Crystal record: Pt2Co2SiGe3 (Pm)

Pt2Co2SiGe3 was derived from Pt2Ni2SiGe3 (Pm; itself made from NiGe by substitution) by replacing Ni by Co.

The geometry is from PBE (GPAW, 650 eV cutoff) under symmetry constraints. Values from the machine-learned potential MACE-MPA-0 and PBEsol (VASP) follow a separate relaxation.

Computing times, on virtual CPUs of a shared server
Method | k-points | One run
PBE (GPAW) | 7×10×6 | 1.8 min on 8 CPUs
PBEsol (VASP) | 7×10×6 | not given
r2SCAN (VASP) | 7×10×6 | not given
MACE-MPA-0 | n/a | under 1 s on 1 CPU
One run is the wall time to compute the 8-atom cell from scratch, at fixed geometry with those k-points, plus any analysis of its bands, orbitals and charges, which differs between methods.

The density of states is a broadened average over interpolated bands, and can be 20% or more from the value at the Fermi level itself. The orbitals' densities at the program's own Fermi level add up to more than the PBE density of states. Two such values in three are over 10% too low, and some by half. The properties listed below are for a state with no moment on Co.

The crystal is monoclinic (Pm). Its primitive cell in fractional coordinates:
a, b, c = 5.404, 3.569, 6.119 Å; α, β, γ = 90°, 89.73°, 90°
Si 0.6939 0 0.083
Co 0.503 0 0.7029
Co 0.9952 0.5 0.1978
Ge 0.3243 0.5 0.9118
Ge 0.1772 0 0.4136
Ge 0.8045 0.5 0.5843
Pt 0.4998 0.5 0.2942
Pt 0.0021 0 0.8124

At 0 K, MACE-MPA-0 finds no imaginary vibration in a supercell of 64 atoms.

Property | Method and value
Formation energy (eV/atom) | PBE gives −0.393, MACE-MPA-0 gives −0.402, PBEsol gives −0.471
Volume per atom (Å³) | PBE gives 14.75, MACE-MPA-0 gives 14.65, PBEsol gives 14.22
Bulk modulus (GPa) | MACE-MPA-0 gives 156
Density of states at E_F (states/eV per atom) | PBE gives 0.24, PBEsol gives 0.23

It has no band gap in PBE, and the states at the Fermi level are mainly Co d.